Relaxed structures: CdHgSeTe

In CdHgSeTe, every Cd atom was replaced by Mg, Zn or Pb. Each began in the structure of CdHgSeTe, and the atoms and the lattice relaxed within its symmetry.

MgHgSeTe (Pmm2), held on the lattice of CdHgSeTe, relaxed in PBE (VASP):
{"group": "Pmm2", "cell": {"a": 4.558, "b": 4.564, "c": 6.419}, "sites": [["Hg", "1d", 0.5, 0.5, 0.5141], ["Mg", "1a", 0, 0, 0.978], ["Se", "1c", 0.5, 0, 0.7654], ["Te", "1b", 0, 0.5, 0.2425]]}
